Relaxed structures: LaGaOSe2

One point defect at a time was put into LaGaOSe2: O vacancy; Li interstitial. The perfect cell has 40 atoms. Its lattice was held, and the atoms relaxed.

LaGaOSe2 (Pca21), relaxed in r2SCAN:
{"group": "Pca2_1", "cell": {"a": 5.999, "b": 12.296, "c": 5.977}, "sites": [["Ga", "4a", 0.0789, 0.3985, 0.4046], ["La", "4a", 0.0025, 0.0953, 0.9947], ["O", "4a", 0.2494, 0.9986, 0.2416], ["Se", "4a", 0.0066, 0.7795, 0.9969], ["Se", "4a", 0.0277, 0.4156, 0.001]]}

LaGaOSe2 (Pca21), relaxed in PBEsol:
{"group": "Pca2_1", "cell": {"a": 5.907, "b": 12.197, "c": 5.895}, "sites": [["Ga", "4a", 0.0791, 0.398, 0.4022], ["La", "4a", 0.0028, 0.0963, 0.9981], ["O", "4a", 0.2494, 0.9984, 0.245], ["Se", "4a", 0.0065, 0.7816, 0.0005], ["Se", "4a", 0.0182, 0.4124, 0.993]]}

LaGaOSe2 (Pca21), relaxed in r2SCAN+D3(BJ):
{"group": "Pca2_1", "cell": {"a": 5.963, "b": 12.193, "c": 5.946}, "sites": [["Ga", "4a", 0.0797, 0.3988, 0.4023], ["La", "4a", 0.0026, 0.0965, 0.9965], ["O", "4a", 0.2493, 0.9986, 0.2434], ["Se", "4a", 0.0074, 0.7794, 0.9989], ["Se", "4a", 0.0244, 0.4138, 0.9976]]}

A neutral O vacancy in LaGaOSe2 (Pca21), 40-atom cell, relaxed in r2SCAN:
39
Lattice="-5.999 0 -5.9769 5.999 0 -5.9769 0 -12.2963 0" pbc="T T T"
Ga 0.599 -7.505 -9.501
La -0.111 -1.287 -9.121
Se 2.934 -7.708 -8.998
Se -0.077 -5.155 -8.958
Se -0.106 -9.687 -8.942
Se 2.843 -2.202 -8.846
O -1.359 -12.277 -7.525
Ga 2.533 -7.508 -6.647
Ga -3.431 -7.294 -6.542
Ga -0.517 -4.882 -6.545
Se 2.955 -9.725 -5.965
Se -2.971 -9.563 -6.046
Se 0.194 -7.184 -5.969
Se 3.181 -5.168 -6.024
Se -5.945 -2.728 -6.009
Se 0.055 -2.659 -6.032
La -2.986 -1.149 -6.006
La -0.1 -10.923 -5.907
Se -5.8 -7.236 -5.944
Se -2.818 -5.065 -5.922
La 3.126 -1.303 -5.913
O 1.48 -0.024 -4.68
O -4.528 -12.23 -4.564
O -1.489 -12.161 -4.557
O 4.493 -0.04 -4.534
Ga 3.542 -5.005 -3.59
Ga 0.449 -7.285 -3.547
La -2.901 -10.993 -3.129
Ga -3.004 -4.821 -3.147
Se 3.018 -2.759 -3.057
La 3 -11.108 -3.042
Se -0.006 -9.549 -3.011
Se 2.836 -7.263 -2.994
Se -0.228 -5.05 -2.989
La -0.023 -1.155 -3.032
O 1.548 -0.025 -1.592
O -1.456 -12.201 -1.529
Ga -0.451 -4.956 -0.624
La 0.017 -11.073 -0.05

A neutral O vacancy in LaGaOSe2 (Pca21), 40-atom cell, relaxed in PBEsol:
39
Lattice="-5.9066 0 -5.8951 5.9066 0 -5.8951 0 -12.1966 0" pbc="T T T"
Ga 0.587 -7.423 -9.376
La -0.098 -1.291 -8.971
Se -0.004 -5.036 -8.872
Se -0.085 -9.623 -8.801
Se 2.83 -2.283 -8.741
O -1.34 -12.175 -7.405
Ga 2.514 -7.423 -6.562
Ga -3.385 -7.233 -6.452
Ga -0.502 -4.834 -6.463
Se 3.069 -5.04 -6
Se 2.91 -9.656 -5.886
Se -2.942 -9.509 -5.937
Se -5.775 -7.202 -5.905
Se 0.14 -7.167 -5.933
Se -2.827 -4.97 -5.856
Se -5.845 -2.674 -5.91
Se 0.068 -2.606 -5.935
La -2.932 -1.157 -5.903
La -0.094 -10.834 -5.813
La 3.075 -1.306 -5.829
O 1.459 -0.022 -4.599
O -1.471 -12.083 -4.473
O 4.427 -0.034 -4.458
O -4.455 -12.156 -4.449
Ga 3.494 -4.954 -3.559
Ga 0.426 -7.228 -3.507
La -2.871 -10.893 -3.061
Ga -2.911 -4.842 -3.137
La 2.952 -11.018 -2.985
Se -2.957 -7.64 -3.029
Se 2.833 -7.25 -2.986
Se -0.19 -4.953 -2.998
Se 2.963 -2.708 -2.985
La -0.029 -1.162 -2.979
Se -0.015 -9.497 -2.947
O -1.478 -12.125 -1.493
O 1.508 -0.022 -1.541
Ga -0.449 -4.896 -0.622
La 0.009 -10.992 -0.026

A neutral O vacancy in LaGaOSe2 (Pca21), 40-atom cell, relaxed in r2SCAN+D3(BJ):
39
Lattice="-5.9627 0 -5.9461 5.9627 0 -5.9461 0 -12.1931 0" pbc="T T T"
Ga 0.596 -7.428 -9.459
La -0.105 -1.291 -9.061
Se -0.101 -9.602 -8.886
Se -0.056 -5.077 -8.928
Se 2.835 -2.218 -8.801
O -1.348 -12.176 -7.476
Ga 2.521 -7.43 -6.623
Ga -3.419 -7.227 -6.514
Ga -0.515 -4.844 -6.521
Se -2.956 -9.484 -6.007
Se 0.176 -7.144 -5.958
Se 3.139 -5.088 -6.017
Se -5.899 -2.704 -5.969
Se 0.065 -2.635 -5.991
La -2.963 -1.16 -5.966
La -0.095 -10.824 -5.871
Se 2.945 -9.636 -5.932
Se -5.789 -7.191 -5.929
Se -2.818 -5 -5.896
La 3.106 -1.307 -5.879
O 1.473 -0.024 -4.65
O -4.501 -12.136 -4.518
O -1.48 -12.07 -4.524
O 4.467 -0.038 -4.502
Ga 3.525 -4.959 -3.587
Ga 0.443 -7.22 -3.54
Ga -2.969 -4.801 -3.153
La -2.891 -10.899 -3.099
La 2.981 -11.005 -3.018
Se -0.008 -9.471 -2.983
Se -3.027 -7.639 -3.024
Se 2.83 -7.216 -2.991
Se -0.218 -4.982 -2.994
Se 2.987 -2.734 -3.022
La -0.022 -1.166 -3.01
O 1.535 -0.026 -1.572
O -1.462 -12.108 -1.51
Ga -0.454 -4.913 -0.629
La 0.014 -10.973 -0.039

A neutral Li interstitial in LaGaOSe2 (Pca21), 40-atom cell, relaxed in r2SCAN:
41
Lattice="-5.999 0 -5.9769 5.999 0 -5.9769 0 -12.2963 0" pbc="T T T"
Ga 0.458 -7.367 -9.533
Se -0.012 -9.571 -8.974
Se 2.836 -7.197 -8.971
La -0.043 -1.103 -9.021
Se -0.276 -5.12 -8.947
O -1.486 -12.223 -7.518
Li 1.673 -3.994 -7.549
O 1.504 -0.026 -7.514
Ga -3.501 -7.478 -6.606
Ga 2.52 -7.388 -6.556
Ga -0.618 -5.004 -6.542
La 0.012 -11.092 -6.002
Se 3.023 -9.582 -6.013
Se -5.848 -7.205 -5.974
Se 0.147 -7.242 -5.96
Se -2.941 -5.12 -6.038
Se 0.072 -2.803 -6.043
Se -5.949 -2.702 -6.009
La -2.994 -1.121 -6.049
La 3.051 -1.086 -5.971
Se -2.957 -9.614 -5.912
Se 3.198 -5.148 -5.896
O 1.502 -12.253 -4.533
O 4.508 -12.191 -4.534
O -4.506 -0.006 -4.538
O -1.493 -0.005 -4.538
Ga -2.394 -4.963 -3.643
Ga 0.537 -7.465 -3.544
Ga 3.132 -4.9 -3.323
Se -2.946 -2.739 -3.079
La -3.013 -11.121 -3.018
La 2.98 -11.025 -3.004
Se -0.122 -9.614 -2.99
Se 2.894 -7.524 -3.007
Se -0.025 -5.113 -2.997
Se 3.011 -2.53 -3.035
La 0.033 -1.118 -3.007
O -1.481 -12.26 -1.533
O 1.501 -12.239 -1.529
Ga -0.463 -4.898 -0.576
La 0.027 -11.05 -0.03

A neutral Li interstitial in LaGaOSe2 (Pca21), 40-atom cell, relaxed in PBEsol:
41
Lattice="-5.9066 0 -5.8951 5.9066 0 -5.8951 0 -12.1966 0" pbc="T T T"
Ga 0.45 -7.312 -9.414
Se 2.846 -7.193 -8.891
Se -0.245 -5.036 -8.868
La -0.036 -1.113 -8.881
Se -0.017 -9.519 -8.83
Li 1.626 -3.935 -7.461
O -1.463 -12.133 -7.404
O 1.483 -0.028 -7.395
Ga -3.439 -7.409 -6.522
Ga 2.475 -7.331 -6.477
Ga -0.625 -4.954 -6.45
Se -2.971 -5.02 -6
La -5.877 -10.956 -5.908
La 0.018 -10.996 -5.904
Se 2.975 -9.528 -5.904
Se -5.811 -7.203 -5.938
Se 0.082 -7.224 -5.923
Se -5.856 -2.652 -5.904
Se 0.058 -2.745 -5.938
La -2.942 -1.129 -5.948
La 3.005 -1.102 -5.881
Se -2.905 -9.558 -5.83
Se 3.116 -5.073 -5.829
O -1.467 -12.194 -4.459
O 1.485 -12.169 -4.453
O 4.437 -12.104 -4.455
O -4.433 -0.005 -4.461
Ga -2.363 -4.912 -3.602
Ga 0.52 -7.39 -3.506
Ga 3.085 -4.883 -3.278
La -2.964 -11.017 -2.961
Se 2.903 -7.457 -3.012
Se 0.033 -5.011 -2.993
Se -2.89 -2.67 -3.031
Se 2.958 -2.524 -2.971
La 0.031 -1.128 -2.951
La 2.936 -10.935 -2.949
Se -0.096 -9.557 -2.93
O -1.456 -12.158 -1.496
O 1.482 -12.151 -1.496
Ga -0.432 -4.859 -0.569

A neutral Li interstitial in LaGaOSe2 (Pca21), 40-atom cell, relaxed in r2SCAN+D3(BJ):
41
Lattice="-5.9627 0 -5.9461 5.9627 0 -5.9461 0 -12.1931 0" pbc="T T T"
Ga 0.456 -7.302 -9.495
La -0.038 -1.112 -8.967
Se -0.016 -9.493 -8.916
Se 2.834 -7.154 -8.939
Se -0.266 -5.055 -8.918
O -1.475 -12.127 -7.473
Li 1.651 -3.958 -7.514
O 1.496 -0.029 -7.468
Ga -3.48 -7.407 -6.58
Ga 2.498 -7.324 -6.53
Ga -0.625 -4.961 -6.515
La 0.015 -10.988 -5.963
La -5.934 -10.947 -5.968
Se 3.009 -9.505 -5.971
Se -5.831 -7.171 -5.96
Se -2.947 -5.048 -6.023
Se 0.072 -2.774 -5.998
Se -5.909 -2.68 -5.964
La -2.973 -1.13 -6.007
Se -2.931 -9.532 -5.879
Se 0.124 -7.198 -5.947
Se 3.168 -5.087 -5.874
La 3.034 -1.097 -5.936
O 1.494 -12.158 -4.502
O 4.481 -12.094 -4.503
O -4.477 -0.006 -4.507
O -1.482 -0.005 -4.506
Ga -2.38 -4.918 -3.633
Ga 0.532 -7.391 -3.537
Ga 3.121 -4.867 -3.32
Se -2.933 -2.704 -3.054
La -2.993 -11.015 -2.994
La 2.963 -10.928 -2.981
Se -0.115 -9.532 -2.966
Se 2.892 -7.459 -3.008
Se -0.008 -5.04 -2.997
Se 2.987 -2.518 -3.008
La 0.032 -1.128 -2.984
O -1.47 -12.158 -1.517
O 1.493 -12.142 -1.514
Ga -0.455 -4.863 -0.582
